Relaxed structures: AgCuS

Biaxial strain was applied to AgCuS in the (001) plane. Positive strain is tensile. The atoms and the rest of the lattice relaxed, so that the only stress is the imposed one.

AgCuS (Cmcm), relaxed in PBEsol+D3 (SIESTA) (doubtful: it relaxed to a cell whose proportions differ from the given one's by over 8%):
{"group": "Cmcm", "cell": {"a": 4.07, "b": 6.388, "c": 7.667}, "sites": [["Ag", "4a", 0, 0, 0], ["Cu", "4c", 0, 0.4009, 0.75], ["S", "4c", 0, 0.2415, 0.25]]}

AgCuS (Cmcm), -1% biaxial strain in the (001) plane, relaxed in r2SCAN (VASP):
{"group": "Cmcm", "cell": {"a": 3.896, "b": 6.698, "c": 8.35}, "sites": [["Ag", "4a", 0, 0, 0], ["Cu", "4c", 0, 0.4744, 0.25], ["S", "4c", 0, 0.1891, 0.75]]}

AgCuS (Cmcm), -1% biaxial strain in the (001) plane, relaxed in PBEsol (VASP):
{"group": "Cmcm", "cell": {"a": 3.867, "b": 6.658, "c": 8.129}, "sites": [["Ag", "4a", 0, 0, 0], ["Cu", "4c", 0, 0.468, 0.75], ["S", "4c", 0, 0.1957, 0.25]]}

AgCuS (Cmcm), -1% biaxial strain in the (001) plane, relaxed in PBEsol+D3 (SIESTA) (doubtful: it relaxed to a cell whose proportions differ from the given one's by over 8%):
{"group": "Cmcm", "cell": {"a": 4.029, "b": 6.324, "c": 7.774}, "sites": [["Ag", "4a", 0, 0, 0], ["Cu", "4c", 0, 0.4037, 0.75], ["S", "4c", 0, 0.2388, 0.25]]}

AgCuS (Cmcm), -2% biaxial strain in the (001) plane, relaxed in r2SCAN (VASP):
{"group": "Cmcm", "cell": {"a": 3.857, "b": 6.63, "c": 8.422}, "sites": [["Ag", "4a", 0, 0, 0], ["Cu", "4c", 0, 0.4753, 0.75], ["S", "4c", 0, 0.1882, 0.25]]}

AgCuS (Cmcm), -2% biaxial strain in the (001) plane, relaxed in PBEsol (VASP):
{"group": "Cmcm", "cell": {"a": 3.828, "b": 6.591, "c": 8.215}, "sites": [["Ag", "4a", 0, 0, 0], ["Cu", "4c", 0, 0.4702, 0.25], ["S", "4c", 0, 0.1936, 0.75]]}

AgCuS (Cmcm), -2% biaxial strain in the (001) plane, relaxed in PBEsol+D3 (SIESTA) (doubtful: it relaxed to a cell whose proportions differ from the given one's by over 8%):
{"group": "Cmcm", "cell": {"a": 3.988, "b": 6.26, "c": 7.882}, "sites": [["Ag", "4a", 0, 0, 0], ["Cu", "4c", 0, 0.4067, 0.75], ["S", "4c", 0, 0.236, 0.25]]}

AgCuS (Cmcm), -3% biaxial strain in the (001) plane, relaxed in r2SCAN (VASP) (doubtful):
{"group": "Cmcm", "cell": {"a": 3.817, "b": 6.563, "c": 8.482}, "sites": [["Ag", "4a", 0, 0, 0], ["Cu", "4c", 0, 0.4748, 0.75], ["S", "4c", 0, 0.1885, 0.25]]}

AgCuS (Cmcm), -3% biaxial strain in the (001) plane, relaxed in PBEsol (VASP):
{"group": "Cmcm", "cell": {"a": 3.789, "b": 6.523, "c": 8.296}, "sites": [["Ag", "4a", 0, 0, 0], ["Cu", "4c", 0, 0.4727, 0.75], ["S", "4c", 0, 0.1913, 0.25]]}

AgCuS (Cmcm), -3% biaxial strain in the (001) plane, relaxed in PBEsol+D3 (SIESTA) (doubtful: it relaxed to a cell whose proportions differ from the given one's by over 8%):
{"group": "Cmcm", "cell": {"a": 3.948, "b": 6.196, "c": 7.994}, "sites": [["Ag", "4a", 0, 0, 0], ["Cu", "4c", 0, 0.4103, 0.25], ["S", "4c", 0, 0.2324, 0.75]]}

AgCuS (Cmcm), -3% biaxial strain in the (001) plane, other dimensions held, relaxed in r2SCAN (VASP):
{"group": "Cmcm", "cell": {"a": 3.817, "b": 6.563, "c": 8.26}, "sites": [["Ag", "4a", 0, 0, 0], ["Cu", "4c", 0, 0.4613, 0.75], ["S", "4c", 0, 0.2021, 0.25]]}

AgCuS (Cmcm), -3% biaxial strain in the (001) plane, other dimensions held, relaxed in PBEsol (VASP):
{"group": "Cmcm", "cell": {"a": 3.789, "b": 6.523, "c": 8.047}, "sites": [["Ag", "4a", 0, 0, 0], ["Cu", "4c", 0, 0.4566, 0.75], ["S", "4c", 0, 0.2072, 0.25]]}

AgCuS (Cmcm), -3% biaxial strain in the (001) plane, other dimensions held, relaxed in PBEsol+D3 (SIESTA) (doubtful: it relaxed to a cell whose proportions differ from the given one's by over 8%):
{"group": "Cmcm", "cell": {"a": 3.948, "b": 6.196, "c": 7.666}, "sites": [["Ag", "4a", 0, 0, 0], ["Cu", "4c", 0, 0.3923, 0.25], ["S", "4c", 0, 0.2508, 0.75]]}
